Relaxed structures from a DFT study of V on Al's site in AlN (P63mc)

They can include metastable forms, forms that only their symmetry keeps from distorting, and reference structures, such as a clean host or a free molecule. Many lattices were held, and may come from another functional.

A supercell with the defect (35 Al, 36 N and 1 V atoms, charge +2), relaxed in r2SCAN:
72
Lattice="9.3154 0 0 4.6577 8.0673 0 0 0 9.952" pbc="T T T"
Al 3.146 1.822 0.024
Al 6.169 1.822 0.024
Al 4.658 4.482 0.009
Al 7.717 4.503 0.024
Al 10.914 4.503 0.024
Al 6.206 7.121 0.024
Al 12.425 7.121 0.024
Al 9.316 7.171 0.018
N 9.313 1.791 1.817
N 3.103 1.792 1.902
N 6.207 1.792 1.902
N 4.655 4.48 1.903
N 7.758 4.479 1.902
N 10.867 4.479 1.902
N 6.206 7.168 1.902
N 9.313 7.169 1.909
N 12.419 7.167 1.902
Al 1.601 0.868 2.508
Al 4.657 0.89 2.508
Al 7.715 0.868 2.508
Al 3.112 3.589 2.51
Al 6.203 3.589 2.51
Al 9.315 3.641 2.508
Al 4.657 6.267 2.51
Al 7.768 6.277 2.508
Al 10.863 6.277 2.508
N 1.549 0.902 4.386
N 4.66 0.9 4.398
N 7.771 0.902 4.386
N 3.107 3.588 4.4
N 6.213 3.587 4.4
N 9.318 3.581 4.386
N 4.66 6.277 4.4
N 7.764 6.276 4.399
N 10.871 6.276 4.399
Al 3.111 1.798 4.983
Al 6.205 1.798 4.983
Al 9.316 1.793 4.974
Al 4.658 4.482 4.987
Al 7.756 4.484 4.983
Al 10.875 4.484 4.983
Al 6.209 7.164 4.983
Al 9.316 7.171 4.986
Al 12.422 7.164 4.983
N 3.1 1.789 6.891
N 6.211 1.789 6.891
N 9.313 1.791 6.884
N 4.655 4.48 6.884
N 7.763 4.478 6.891
N 10.863 4.478 6.891
N 6.208 7.172 6.891
N 9.313 7.169 6.884
N 12.418 7.172 6.891
Al 1.555 0.895 7.408
Al 7.76 0.895 7.408
Al 9.315 3.588 7.408
Al 4.658 0.89 7.461
Al 3.11 3.588 7.462
Al 6.205 3.588 7.462
Al 4.657 6.269 7.462
Al 7.768 6.277 7.461
Al 10.862 6.277 7.461
N 1.514 0.922 9.387
N 4.66 0.895 9.368
N 7.806 0.922 9.387
N 9.318 3.541 9.387
N 3.108 3.588 9.366
N 6.212 3.588 9.366
N 4.66 6.277 9.366
N 7.768 6.278 9.367
N 10.867 6.278 9.367
V 9.316 1.793 9.939

A supercell with the defect (95 Al, 96 N and 1 V atoms, charge +2), relaxed in r2SCAN:
192
Lattice="12.4205 0 0 6.2102 10.7565 0 0 0 14.928" pbc="T T T"
Al 3.154 1.823 0.022
Al 6.21 1.794 0.006
Al 9.266 1.823 0.022
Al 4.67 4.489 0.007
Al 7.751 4.489 0.007
Al 10.818 4.51 0.021
Al 14.024 4.509 0.022
Al 6.21 7.157 0.007
Al 9.314 7.17 0.005
Al 12.42 7.177 0.01
Al 15.527 7.17 0.006
Al 7.762 9.803 0.021
Al 17.079 9.802 0.022
Al 10.873 9.857 0.01
Al 13.968 9.857 0.01
N 12.42 1.792 1.812
N 3.104 1.794 1.9
N 6.21 1.793 1.901
N 9.315 1.794 1.9
N 4.656 4.481 1.902
N 7.764 4.481 1.902
N 10.866 4.48 1.9
N 13.974 4.48 1.9
N 6.21 7.172 1.902
N 9.314 7.17 1.9
N 12.42 7.169 1.905
N 15.526 7.17 1.901
N 7.761 9.859 1.9
N 10.866 9.86 1.905
N 13.974 9.86 1.905
N 17.08 9.859 1.9
Al 1.602 0.868 2.51
Al 4.669 0.892 2.505
Al 7.751 0.892 2.505
Al 10.819 0.868 2.51
Al 3.115 3.591 2.511
Al 6.21 3.587 2.501
Al 9.306 3.591 2.51
Al 12.42 3.642 2.509
Al 4.659 6.274 2.501
Al 7.762 6.274 2.501
Al 10.866 6.287 2.504
Al 13.975 6.287 2.505
Al 6.21 8.952 2.51
Al 9.325 8.956 2.504
Al 12.42 8.964 2.502
Al 15.516 8.956 2.504
N 1.544 0.902 4.382
N 4.655 0.898 4.395
N 7.766 0.898 4.395
N 10.877 0.902 4.382
N 3.104 3.585 4.397
N 6.211 3.586 4.394
N 9.317 3.585 4.396
N 12.421 3.575 4.382
N 4.658 6.275 4.394
N 7.764 6.275 4.394
N 10.869 6.272 4.395
N 13.973 6.272 4.395
N 6.211 8.965 4.396
N 9.314 8.966 4.395
N 12.421 8.964 4.395
N 15.528 8.966 4.395
Al 3.108 1.796 4.994
Al 6.21 1.794 4.991
Al 9.312 1.796 4.994
Al 12.42 1.793 5.004
Al 4.661 4.483 4.991
Al 7.76 4.484 4.991
Al 10.864 4.483 4.994
Al 13.977 4.483 4.994
Al 6.21 7.168 4.991
Al 9.314 7.17 4.991
Al 12.42 7.172 4.991
Al 15.527 7.17 4.991
Al 7.762 9.855 4.994
Al 10.869 9.859 4.991
Al 13.972 9.859 4.991
Al 17.079 9.855 4.994
N 3.102 1.791 6.887
N 6.21 1.792 6.886
N 9.318 1.791 6.887
N 12.42 1.792 6.895
N 4.656 4.481 6.886
N 7.763 4.481 6.886
N 10.87 4.479 6.887
N 13.97 4.479 6.887
N 6.21 7.172 6.886
N 9.315 7.171 6.886
N 12.42 7.17 6.886
N 15.525 7.171 6.886
N 7.762 9.863 6.887
N 10.867 9.86 6.886
N 13.973 9.86 6.886
N 17.078 9.863 6.887
Al 1.556 0.894 7.481
Al 4.659 0.895 7.474
Al 7.761 0.895 7.474
Al 10.865 0.895 7.481
Al 3.106 3.586 7.475
Al 6.21 3.585 7.474
Al 9.314 3.586 7.475
Al 12.42 3.589 7.481
Al 4.658 6.275 7.474
Al 7.763 6.275 7.474
Al 10.868 6.277 7.474
Al 13.973 6.277 7.474
Al 6.21 8.962 7.475
Al 9.317 8.963 7.474
Al 12.421 8.964 7.473
Al 15.524 8.963 7.474
N 1.555 0.896 9.386
N 4.658 0.897 9.375
N 7.763 0.897 9.375
N 10.867 0.896 9.386
N 3.106 3.586 9.377
N 6.211 3.586 9.373
N 9.316 3.586 9.377
N 12.421 3.588 9.386
N 4.658 6.275 9.373
N 7.764 6.275 9.373
N 10.868 6.275 9.375
N 13.974 6.275 9.375
N 6.211 8.964 9.377
N 9.316 8.964 9.375
N 12.421 8.964 9.372
N 15.526 8.964 9.375
Al 12.42 1.793 9.937
Al 3.113 1.795 9.953
Al 6.21 1.794 9.956
Al 9.308 1.795 9.953
Al 4.661 4.484 9.955
Al 7.759 4.484 9.955
Al 10.862 4.487 9.953
Al 13.979 4.487 9.953
Al 6.21 7.167 9.955
Al 9.314 7.17 9.956
Al 12.42 7.173 9.956
Al 15.527 7.17 9.956
Al 7.765 9.853 9.953
Al 10.87 9.859 9.956
Al 13.971 9.859 9.956
Al 17.076 9.853 9.953
N 3.104 1.793 11.868
N 6.21 1.793 11.86
N 9.316 1.793 11.868
N 12.42 1.792 11.863
N 4.658 4.482 11.858
N 7.762 4.482 11.858
N 10.868 4.48 11.869
N 13.973 4.48 11.868
N 6.21 7.17 11.858
N 9.315 7.171 11.86
N 12.42 7.171 11.859
N 15.525 7.17 11.86
N 7.762 9.861 11.869
N 10.867 9.86 11.859
N 13.973 9.86 11.858
N 17.079 9.86 11.868
Al 1.557 0.894 12.376
Al 4.664 0.892 12.437
Al 7.756 0.892 12.437
Al 10.863 0.894 12.376
Al 3.114 3.591 12.437
Al 6.21 3.586 12.44
Al 9.306 3.591 12.437
Al 12.421 3.591 12.376
Al 4.658 6.274 12.44
Al 7.762 6.274 12.44
Al 10.869 6.282 12.438
Al 13.972 6.282 12.437
Al 6.21 8.953 12.437
Al 9.323 8.961 12.438
Al 12.421 8.964 12.441
Al 15.518 8.96 12.438
N 4.652 0.893 14.342
N 7.769 0.893 14.342
N 3.108 3.587 14.341
N 6.211 3.583 14.343
N 9.314 3.587 14.342
N 4.656 6.277 14.343
N 7.766 6.276 14.343
N 10.874 6.271 14.342
N 13.967 6.271 14.342
N 6.211 8.963 14.342
N 9.315 8.971 14.342
N 12.421 8.964 14.344
N 15.526 8.971 14.342
N 1.513 0.922 14.36
N 10.908 0.92 14.36
N 12.422 3.538 14.36
V 12.42 1.792 14.908

A supercell with the defect (35 Al, 36 N and 1 V atoms, charge +2), relaxed in HSE06 with r2SCAN's correction to the forces for the k-mesh:
72
Lattice="9.3133 0 0 4.6567 8.0656 0 0 0 9.9491" pbc="T T T"
Al 3.145 1.823 0.024
Al 6.168 1.823 0.025
Al 4.657 4.481 0.009
Al 7.715 4.501 0.024
Al 10.912 4.501 0.024
Al 6.203 7.119 0.024
Al 12.424 7.119 0.025
Al 9.314 7.17 0.019
N 9.311 1.79 1.805
N 3.103 1.792 1.902
N 6.206 1.792 1.902
N 4.654 4.479 1.903
N 7.756 4.478 1.902
N 10.865 4.478 1.902
N 6.205 7.166 1.902
N 9.311 7.167 1.91
N 12.417 7.165 1.902
Al 1.601 0.868 2.505
Al 4.656 0.89 2.508
Al 7.712 0.868 2.505
Al 3.111 3.588 2.51
Al 6.202 3.588 2.51
Al 9.313 3.641 2.505
Al 4.656 6.265 2.51
Al 7.766 6.276 2.508
Al 10.861 6.276 2.508
N 1.549 0.902 4.383
N 4.659 0.9 4.398
N 7.77 0.902 4.383
N 3.107 3.587 4.399
N 6.212 3.587 4.399
N 9.316 3.58 4.383
N 4.659 6.276 4.399
N 7.763 6.275 4.398
N 10.869 6.275 4.398
Al 3.11 1.797 4.981
Al 6.204 1.797 4.981
Al 9.314 1.793 4.969
Al 4.657 4.481 4.985
Al 7.755 4.483 4.981
Al 10.872 4.483 4.981
Al 6.208 7.163 4.981
Al 9.314 7.17 4.985
Al 12.419 7.163 4.981
N 3.099 1.788 6.889
N 6.21 1.788 6.889
N 9.311 1.79 6.877
N 4.654 4.479 6.883
N 7.762 4.477 6.89
N 10.86 4.477 6.89
N 6.206 7.171 6.889
N 9.311 7.167 6.883
N 12.415 7.171 6.89
Al 1.553 0.895 7.403
Al 7.76 0.895 7.403
Al 9.313 3.586 7.403
Al 4.656 0.89 7.459
Al 3.109 3.587 7.46
Al 6.204 3.587 7.46
Al 4.656 6.268 7.46
Al 7.766 6.276 7.459
Al 10.86 6.276 7.459
N 1.503 0.928 9.389
N 4.659 0.895 9.366
N 7.816 0.929 9.389
N 9.316 3.527 9.389
N 3.107 3.587 9.363
N 6.211 3.587 9.363
N 4.659 6.275 9.363
N 7.766 6.277 9.366
N 10.865 6.277 9.366
V 9.313 1.792 9.939

A supercell with the defect (35 Al, 36 N and 1 V atoms, charge +2), relaxed in PBEsol with r2SCAN's correction to the forces for the k-mesh:
72
Lattice="9.3391 0 0 4.6695 8.0879 0 0 0 9.9644" pbc="T T T"
Al 3.153 1.827 0.022
Al 6.187 1.826 0.022
Al 4.67 4.494 0.008
Al 7.738 4.514 0.022
Al 10.941 4.514 0.022
Al 6.221 7.141 0.022
Al 12.458 7.141 0.022
Al 9.339 7.19 0.018
N 9.336 1.795 1.811
N 3.111 1.797 1.905
N 6.223 1.797 1.906
N 4.667 4.491 1.907
N 7.778 4.49 1.906
N 10.894 4.49 1.906
N 6.222 7.185 1.906
N 9.336 7.187 1.913
N 12.451 7.185 1.905
Al 1.602 0.872 2.508
Al 4.669 0.893 2.51
Al 7.736 0.871 2.508
Al 3.119 3.598 2.512
Al 6.219 3.598 2.512
Al 9.338 3.648 2.508
Al 4.669 6.283 2.512
Al 7.787 6.293 2.51
Al 10.89 6.293 2.51
N 1.553 0.905 4.393
N 4.672 0.903 4.406
N 7.792 0.905 4.393
N 3.115 3.597 4.407
N 6.229 3.597 4.407
N 9.342 3.59 4.393
N 4.672 6.293 4.406
N 7.784 6.292 4.406
N 10.9 6.292 4.406
Al 3.118 1.802 4.988
Al 6.222 1.802 4.988
Al 9.339 1.798 4.981
Al 4.67 4.494 4.992
Al 7.777 4.496 4.988
Al 10.902 4.496 4.988
Al 6.225 7.183 4.988
Al 9.339 7.19 4.991
Al 12.454 7.183 4.988
N 3.107 1.793 6.901
N 6.226 1.794 6.901
N 9.336 1.795 6.893
N 4.667 4.491 6.893
N 7.783 4.489 6.901
N 10.89 4.489 6.901
N 6.223 7.19 6.901
N 9.336 7.187 6.893
N 12.449 7.19 6.901
Al 1.558 0.897 7.418
Al 7.78 0.897 7.418
Al 9.339 3.596 7.418
Al 4.669 0.892 7.47
Al 3.118 3.597 7.47
Al 6.221 3.597 7.471
Al 4.669 6.285 7.471
Al 7.788 6.294 7.47
Al 10.89 6.293 7.47
N 1.514 0.928 9.402
N 4.672 0.897 9.38
N 7.83 0.927 9.402
N 9.342 3.544 9.403
N 3.116 3.597 9.377
N 6.229 3.597 9.377
N 4.672 6.293 9.377
N 7.789 6.295 9.38
N 10.895 6.295 9.38
V 9.339 1.798 9.948
